Computed properties of NbPt3Al2 (P4/mmm)

The starting structure is a calculated one from the Alexandria database (agm005773418).

r2SCAN: meta-GGA DFT (our DFT code), gave the structure
HSE06: hybrid DFT (our DFT code), at the r2SCAN geometry
PBEsol: plane-wave DFT (our DFT code), relaxed for itself
HSEsol+SOC: hybrid DFT (our DFT code), at the r2SCAN geometry

Computing times, on virtual CPUs of a shared AMD EPYC server
Method | k-points | One run
r2SCAN (our DFT code) | 13×13×3 | 25 s on 1 CPU
r2SCAN (VASP) | 13×13×3 | not given
PBEsol (our DFT code) | 13×13×3 | 19 s on 1 CPU
r2SCAN+SOC (our DFT code) | 13×13×3 | 65 s on 1 CPU
HSE06 (our DFT code) | 12×12×3 | 32 s on 4 CPUs
HSEsol+SOC (our DFT code) | 12×12×3 | 2 min on 16 CPUs
One run is the wall time to compute the 6-atom cell from scratch, at fixed geometry with those k-points, plus any analysis of its bands, orbitals and charges, which differs between methods.

HSE06 tends to make a metal's bands too wide and its moments too large, so a GGA is often nearer to measurement. HSEsol+SOC tends to make a metal's bands too wide and its moments too large, so a GGA is often nearer to measurement. HSEsol is HSE06's screened hybrid on PBEsol in place of PBE. The density of states is a broadened average over interpolated bands, and can be 20% or more from the value at the Fermi level itself.

The crystal is tetragonal (P4/mmm). Its primitive cell in extended XYZ format, in Å:
6
Lattice="2.8289 0 0 0 2.8289 0 0 0 11.1887" pbc="T T T"
Al 0 0 3.796
Al 0 0 7.393
Nb 0 0 0
Pt 1.414 1.414 5.594
Pt 1.414 1.414 2.081
Pt 1.414 1.414 9.107

Property | Method and value
Formation energy (eV/atom) | r2SCAN gives −0.909, PBEsol gives −0.865
Volume per atom (Å³) | r2SCAN gives 14.92, PBEsol gives 14.76
Bulk modulus (GPa) | PBEsol gives 222
Density of states at E_F (states/eV per atom) | r2SCAN gives 0.47, HSE06 gives 0.33, PBEsol gives 0.49, HSEsol+SOC gives 0.33
Shear modulus (GPa) | PBEsol gives 80
Debye temperature from elasticity (K) | PBEsol gives 329
Highest phonon at Γ (cm⁻¹) | PBEsol gives 341

It has no band gap in r2SCAN, and the states at the Fermi level are mainly Pt d and Nb d. It has none in HSE06 or HSEsol+SOC either.

At 0 K, PBEsol finds no imaginary vibration at the zone centre.